Relaxed structures: C10H10O4S2

Hydrostatic pressure was applied to C10H10O4S2. The atoms and the lattice relaxed at each pressure.

C10H10O4S2 (P-1), relaxed in HSE06+D3 (VASP):
{"group": "P-1", "cell": {"a": 5.528, "b": 6.822, "c": 7.549, "alpha": 80.78, "beta": 70.89, "gamma": 76.83}, "sites": [["C", "2i", 0.2445, 0.1012, 0.5406], ["C", "2i", 0.3016, 0.9075, 0.6236], ["C", "2i", 0.3599, 0.478, 0.8082], ["C", "2i", 0.4214, 0.2658, 0.8933], ["C", "2i", 0.4413, 0.1962, 0.4158], ["H", "2i", 0.0434, 0.1795, 0.5757], ["H", "2i", 0.1434, 0.8398, 0.72], ["H", "2i", 0.2417, 0.481, 0.7163], ["H", "2i", 0.2439, 0.5727, 0.9221], ["H", "2i", 0.2708, 0.042, 0.0336], ["O", "2i", 0.2165, 0.185, 0.9805], ["O", "2i", 0.3536, 0.8211, 0.1193], ["S", "2i", 0.3394, 0.4401, 0.3201]]}

C10H10O4S2 (P-1), relaxed in rVV10 (our DFT code):
{"group": "P-1", "cell": {"a": 5.478, "b": 6.852, "c": 7.398, "alpha": 82.14, "beta": 71.14, "gamma": 76.75}, "sites": [["C", "2i", 0.2389, 0.1014, 0.5415], ["C", "2i", 0.2984, 0.9077, 0.6233], ["C", "2i", 0.3559, 0.48, 0.8103], ["C", "2i", 0.4193, 0.268, 0.8946], ["C", "2i", 0.4391, 0.1959, 0.4171], ["H", "2i", 0.0342, 0.1798, 0.5773], ["H", "2i", 0.1383, 0.8399, 0.7192], ["H", "2i", 0.236, 0.4843, 0.7153], ["H", "2i", 0.2406, 0.5784, 0.9271], ["H", "2i", 0.268, 0.0437, 0.0314], ["O", "2i", 0.2094, 0.1873, 0.98], ["O", "2i", 0.3515, 0.8198, 0.1174], ["S", "2i", 0.3337, 0.4418, 0.3225]]}

C10H10O4S2 (P-1), relaxed in r2SCAN+D3(BJ) (our DFT code):
{"group": "P-1", "cell": {"a": 5.476, "b": 6.784, "c": 7.382, "alpha": 82.08, "beta": 71.49, "gamma": 77.12}, "sites": [["C", "2i", 0.2418, 0.1014, 0.5408], ["C", "2i", 0.2998, 0.9072, 0.623], ["C", "2i", 0.3574, 0.4789, 0.8104], ["C", "2i", 0.4198, 0.2664, 0.8948], ["C", "2i", 0.4405, 0.1964, 0.4168], ["H", "2i", 0.0393, 0.18, 0.5758], ["H", "2i", 0.1409, 0.8392, 0.7185], ["H", "2i", 0.236, 0.4826, 0.7173], ["H", "2i", 0.2447, 0.5764, 0.9269], ["H", "2i", 0.2707, 0.0426, 0.0312], ["O", "2i", 0.2129, 0.1857, 0.9795], ["O", "2i", 0.354, 0.8207, 0.1163], ["S", "2i", 0.3373, 0.442, 0.322]]}

C10H10O4S2 (P-1), at 2 GPa, relaxed in HSE06+D3 (VASP):
{"group": "P-1", "cell": {"a": 5.207, "b": 6.639, "c": 7.237, "alpha": 83.48, "beta": 73.08, "gamma": 78.76}, "sites": [["C", "2i", 0.2351, 0.1036, 0.545], ["C", "2i", 0.2939, 0.9083, 0.6275], ["C", "2i", 0.3491, 0.4779, 0.8106], ["C", "2i", 0.4128, 0.2642, 0.8941], ["C", "2i", 0.4397, 0.1977, 0.4167], ["H", "2i", 0.0269, 0.1837, 0.5838], ["H", "2i", 0.1303, 0.8403, 0.7264], ["H", "2i", 0.2163, 0.4802, 0.7179], ["H", "2i", 0.2384, 0.5772, 0.929], ["H", "2i", 0.2614, 0.036, 0.0364], ["O", "2i", 0.2009, 0.1803, 0.9833], ["O", "2i", 0.3503, 0.8217, 0.1219], ["S", "2i", 0.336, 0.4433, 0.3224]]}

C10H10O4S2 (P-1), at 2 GPa, relaxed in rVV10 (our DFT code):
{"group": "P-1", "cell": {"a": 5.212, "b": 6.69, "c": 7.165, "alpha": 84.41, "beta": 73.01, "gamma": 78.33}, "sites": [["C", "2i", 0.2312, 0.1039, 0.5447], ["C", "2i", 0.2916, 0.9089, 0.6267], ["C", "2i", 0.3466, 0.4795, 0.8118], ["C", "2i", 0.412, 0.2662, 0.8946], ["C", "2i", 0.4381, 0.1968, 0.4169], ["H", "2i", 0.0206, 0.1843, 0.5832], ["H", "2i", 0.1267, 0.8413, 0.7245], ["H", "2i", 0.2162, 0.4828, 0.7152], ["H", "2i", 0.2342, 0.5818, 0.9318], ["H", "2i", 0.2607, 0.038, 0.0338], ["O", "2i", 0.1966, 0.1827, 0.982], ["O", "2i", 0.3485, 0.8208, 0.1206], ["S", "2i", 0.3312, 0.4439, 0.3224]]}

C10H10O4S2 (P-1), at 2 GPa, relaxed in r2SCAN+D3(BJ) (our DFT code):
{"group": "P-1", "cell": {"a": 5.193, "b": 6.611, "c": 7.133, "alpha": 84.6, "beta": 73.37, "gamma": 79.02}, "sites": [["C", "2i", 0.2339, 0.1035, 0.545], ["C", "2i", 0.2927, 0.9082, 0.627], ["C", "2i", 0.347, 0.478, 0.8122], ["C", "2i", 0.4115, 0.2641, 0.895], ["C", "2i", 0.4395, 0.1973, 0.417], ["H", "2i", 0.0254, 0.1838, 0.5835], ["H", "2i", 0.1287, 0.84, 0.7252], ["H", "2i", 0.2149, 0.4798, 0.7172], ["H", "2i", 0.237, 0.5795, 0.9322], ["H", "2i", 0.2617, 0.0364, 0.0352], ["O", "2i", 0.1982, 0.1805, 0.983], ["O", "2i", 0.3515, 0.8217, 0.1203], ["S", "2i", 0.3349, 0.4439, 0.3226]]}

C10H10O4S2 (P-1), at 4 GPa, relaxed in HSE06+D3 (VASP):
{"group": "P-1", "cell": {"a": 5.055, "b": 6.532, "c": 7.045, "alpha": 85.0, "beta": 74.35, "gamma": 79.72}, "sites": [["C", "2i", 0.2311, 0.1055, 0.5482], ["C", "2i", 0.2907, 0.9086, 0.6297], ["C", "2i", 0.3429, 0.4781, 0.812], ["C", "2i", 0.4072, 0.263, 0.8945], ["C", "2i", 0.4388, 0.1988, 0.4171], ["H", "2i", 0.0199, 0.1873, 0.5895], ["H", "2i", 0.125, 0.8407, 0.7305], ["H", "2i", 0.2019, 0.4808, 0.7184], ["H", "2i", 0.2362, 0.5799, 0.9337], ["H", "2i", 0.2569, 0.0326, 0.0399], ["O", "2i", 0.1926, 0.1781, 0.9865], ["O", "2i", 0.3499, 0.8229, 0.1245], ["S", "2i", 0.3351, 0.4462, 0.3238]]}

C10H10O4S2 (P-1), at 4 GPa, relaxed in rVV10 (our DFT code):
{"group": "P-1", "cell": {"a": 5.062, "b": 6.573, "c": 7.033, "alpha": 85.83, "beta": 73.94, "gamma": 79.65}, "sites": [["C", "2i", 0.2273, 0.1047, 0.5485], ["C", "2i", 0.2881, 0.9084, 0.6293], ["C", "2i", 0.3396, 0.4792, 0.8144], ["C", "2i", 0.4053, 0.2641, 0.8946], ["C", "2i", 0.4375, 0.1978, 0.4177], ["H", "2i", 0.014, 0.1861, 0.5901], ["H", "2i", 0.1207, 0.8398, 0.7289], ["H", "2i", 0.1988, 0.4834, 0.7196], ["H", "2i", 0.2334, 0.5832, 0.9379], ["H", "2i", 0.2551, 0.0326, 0.0363], ["O", "2i", 0.1869, 0.1775, 0.9834], ["O", "2i", 0.349, 0.8216, 0.1235], ["S", "2i", 0.331, 0.4462, 0.3247]]}

C10H10O4S2 (P-1), at 4 GPa, relaxed in r2SCAN+D3(BJ) (our DFT code):
{"group": "P-1", "cell": {"a": 5.041, "b": 6.511, "c": 6.982, "alpha": 85.87, "beta": 74.25, "gamma": 79.9}, "sites": [["C", "2i", 0.2289, 0.1049, 0.5482], ["C", "2i", 0.2888, 0.9081, 0.6293], ["C", "2i", 0.3411, 0.4781, 0.8142], ["C", "2i", 0.406, 0.2626, 0.895], ["C", "2i", 0.4383, 0.1984, 0.4174], ["H", "2i", 0.0169, 0.1865, 0.5894], ["H", "2i", 0.1221, 0.8395, 0.7291], ["H", "2i", 0.2, 0.4812, 0.7197], ["H", "2i", 0.2353, 0.5816, 0.9377], ["H", "2i", 0.2567, 0.0324, 0.0372], ["O", "2i", 0.1893, 0.1771, 0.9843], ["O", "2i", 0.3505, 0.8231, 0.123], ["S", "2i", 0.3332, 0.4465, 0.3242]]}

C10H10O4S2 (P-1), at 6 GPa, relaxed in HSE06+D3 (VASP):
{"group": "P-1", "cell": {"a": 4.963, "b": 6.447, "c": 6.908, "alpha": 86.2, "beta": 74.95, "gamma": 80.05}, "sites": [["C", "2i", 0.2273, 0.1067, 0.5493], ["C", "2i", 0.2883, 0.9089, 0.6306], ["C", "2i", 0.3402, 0.479, 0.8129], ["C", "2i", 0.4042, 0.2626, 0.8943], ["C", "2i", 0.4373, 0.1995, 0.4171], ["H", "2i", 0.0134, 0.1896, 0.5916], ["H", "2i", 0.121, 0.8406, 0.7318], ["H", "2i", 0.1953, 0.4823, 0.7178], ["H", "2i", 0.2344, 0.5836, 0.9372], ["H", "2i", 0.2545, 0.0314, 0.042], ["O", "2i", 0.1875, 0.1779, 0.9882], ["O", "2i", 0.3486, 0.8251, 0.1272], ["S", "2i", 0.3327, 0.4482, 0.3243]]}

C10H10O4S2 (P-1), at 6 GPa, relaxed in rVV10 (our DFT code):
{"group": "P-1", "cell": {"a": 4.975, "b": 6.482, "c": 6.934, "alpha": 87.06, "beta": 74.31, "gamma": 80.19}, "sites": [["C", "2i", 0.2237, 0.105, 0.5499], ["C", "2i", 0.2859, 0.9079, 0.6303], ["C", "2i", 0.3382, 0.4795, 0.815], ["C", "2i", 0.4035, 0.2636, 0.895], ["C", "2i", 0.4359, 0.1984, 0.4178], ["H", "2i", 0.0076, 0.1869, 0.5927], ["H", "2i", 0.1167, 0.8388, 0.7304], ["H", "2i", 0.1948, 0.4822, 0.719], ["H", "2i", 0.2314, 0.5868, 0.9398], ["H", "2i", 0.2531, 0.0306, 0.0385], ["O", "2i", 0.1828, 0.1767, 0.9855], ["O", "2i", 0.3467, 0.8226, 0.1251], ["S", "2i", 0.3273, 0.4474, 0.3254]]}

C10H10O4S2 (P-1), at 6 GPa, relaxed in r2SCAN+D3(BJ) (our DFT code):
{"group": "P-1", "cell": {"a": 4.953, "b": 6.433, "c": 6.861, "alpha": 86.97, "beta": 74.88, "gamma": 80.34}, "sites": [["C", "2i", 0.2258, 0.1059, 0.5493], ["C", "2i", 0.2866, 0.9082, 0.6304], ["C", "2i", 0.3384, 0.4785, 0.8148], ["C", "2i", 0.4032, 0.2618, 0.8948], ["C", "2i", 0.4372, 0.199, 0.4173], ["H", "2i", 0.0114, 0.1885, 0.5916], ["H", "2i", 0.1184, 0.8393, 0.7306], ["H", "2i", 0.194, 0.4815, 0.7188], ["H", "2i", 0.2331, 0.5844, 0.9404], ["H", "2i", 0.2544, 0.0309, 0.0399], ["O", "2i", 0.1846, 0.1766, 0.9865], ["O", "2i", 0.3494, 0.8251, 0.126], ["S", "2i", 0.3312, 0.448, 0.3242]]}

C10H10O4S2 (P-1), at 8 GPa, relaxed in HSE06+D3 (VASP):
{"group": "P-1", "cell": {"a": 4.895, "b": 6.39, "c": 6.8, "alpha": 86.92, "beta": 75.15, "gamma": 80.32}, "sites": [["C", "2i", 0.2242, 0.107, 0.5503], ["C", "2i", 0.2859, 0.9081, 0.6309], ["C", "2i", 0.3366, 0.4794, 0.8143], ["C", "2i", 0.4006, 0.2619, 0.8949], ["C", "2i", 0.4367, 0.2005, 0.4176], ["H", "2i", 0.008, 0.1904, 0.5938], ["H", "2i", 0.1168, 0.8387, 0.7321], ["H", "2i", 0.1879, 0.4835, 0.7189], ["H", "2i", 0.2326, 0.5856, 0.9411], ["H", "2i", 0.2522, 0.0284, 0.0427], ["O", "2i", 0.1824, 0.1756, 0.9883], ["O", "2i", 0.3486, 0.8252, 0.1274], ["S", "2i", 0.3318, 0.4501, 0.3251]]}

C10H10O4S2 (P-1), at 8 GPa, relaxed in rVV10 (our DFT code):
{"group": "P-1", "cell": {"a": 4.906, "b": 6.44, "c": 6.81, "alpha": 87.58, "beta": 75.08, "gamma": 80.46}, "sites": [["C", "2i", 0.2223, 0.1069, 0.5503], ["C", "2i", 0.2835, 0.9087, 0.6309], ["C", "2i", 0.3322, 0.4797, 0.8163], ["C", "2i", 0.3985, 0.2629, 0.8956], ["C", "2i", 0.437, 0.1993, 0.4175], ["H", "2i", 0.0054, 0.1905, 0.5939], ["H", "2i", 0.113, 0.8395, 0.7312], ["H", "2i", 0.1847, 0.4837, 0.7191], ["H", "2i", 0.228, 0.5879, 0.9433], ["H", "2i", 0.2515, 0.0277, 0.0403], ["O", "2i", 0.1778, 0.1747, 0.9872], ["O", "2i", 0.3482, 0.8232, 0.1263], ["S", "2i", 0.3303, 0.4493, 0.3246]]}

C10H10O4S2 (P-1), at 8 GPa, relaxed in r2SCAN+D3(BJ) (our DFT code):
{"group": "P-1", "cell": {"a": 4.886, "b": 6.377, "c": 6.764, "alpha": 87.66, "beta": 75.17, "gamma": 80.67}, "sites": [["C", "2i", 0.2232, 0.1065, 0.5501], ["C", "2i", 0.2841, 0.9079, 0.6308], ["C", "2i", 0.3341, 0.4787, 0.8161], ["C", "2i", 0.3991, 0.2611, 0.8953], ["C", "2i", 0.4371, 0.1997, 0.4173], ["H", "2i", 0.0071, 0.19, 0.5933], ["H", "2i", 0.1141, 0.8383, 0.7311], ["H", "2i", 0.1864, 0.4823, 0.7194], ["H", "2i", 0.2301, 0.5861, 0.9439], ["H", "2i", 0.2521, 0.0277, 0.0404], ["O", "2i", 0.1794, 0.174, 0.9867], ["O", "2i", 0.3499, 0.8252, 0.1264], ["S", "2i", 0.3315, 0.4494, 0.3243]]}
